Relaxed structures: FeBiCl

In FeBiCl, every Bi atom was replaced by P, As or Sb. Each began in the structure of FeBiCl, and the atoms and the lattice relaxed within its symmetry.

FeBiCl (Pmn21), spin-polarized, unstable to distortion according to a learned potential, relaxed in PBEsol (VASP):
{"group": "Pmn2_1", "cell": {"a": 3.448, "b": 6.653, "c": 5.595}, "sites": [["Bi", "2a", 0, 0.4403, 0.2487], ["Cl", "2a", 0, 0.0748, 0.7479], ["Fe", "2a", 0, 0.7956, 0.0034]]}

FePCl (Pmn21), relaxed in PBEsol (VASP):
{"group": "Pmn2_1", "cell": {"a": 3.253, "b": 5.623, "c": 4.713}, "sites": [["Cl", "2a", 0, 0.1063, 0.7884], ["Fe", "2a", 0, 0.7298, 0.9722], ["P", "2a", 0, 0.4167, 0.2394]]}

FeSbCl (Pmn21), held on the lattice of FeBiCl, spin-polarized, relaxed in PBEsol (VASP):
{"group": "Pmn2_1", "cell": {"a": 3.447, "b": 6.655, "c": 5.595}, "sites": [["Cl", "2a", 0, 0.0581, 0.7177], ["Fe", "2a", 0, 0.7781, 0.9968], ["Sb", "2a", 0, 0.4628, 0.2855]]}
